Relaxed structures: Ba2TiVO6

In Ba2TiVO6, every Ti atom was replaced by Zr, Sn or Hf. Each began in the structure of Ba2TiVO6, and the atoms and the lattice relaxed within its symmetry.

Ba2HfVO6 (P4/mmm), spin-polarized, unstable to distortion according to a learned potential, relaxed in PBE (VASP):
{"group": "P4/mmm", "cell": {"a": 5.753, "c": 4.104}, "sites": [["Ba", "2f", 0, 0.5, 0], ["Hf", "1d", 0.5, 0.5, 0.5], ["O", "1a", 0, 0, 0], ["O", "1c", 0.5, 0.5, 0], ["O", "4k", 0.2419, 0.2419, 0.5], ["V", "1b", 0, 0, 0.5]]}

Ba2HfVO6 (P4/mmm), held on the lattice of Ba2TiVO6, spin-polarized, relaxed in PBE (VASP):
{"group": "P4/mmm", "cell": {"a": 5.649, "c": 3.982}, "sites": [["Ba", "2f", 0, 0.5, 0], ["Hf", "1d", 0.5, 0.5, 0.5], ["O", "1a", 0, 0, 0], ["O", "1c", 0.5, 0.5, 0], ["O", "4k", 0.2415, 0.2415, 0.5], ["V", "1b", 0, 0, 0.5]]}
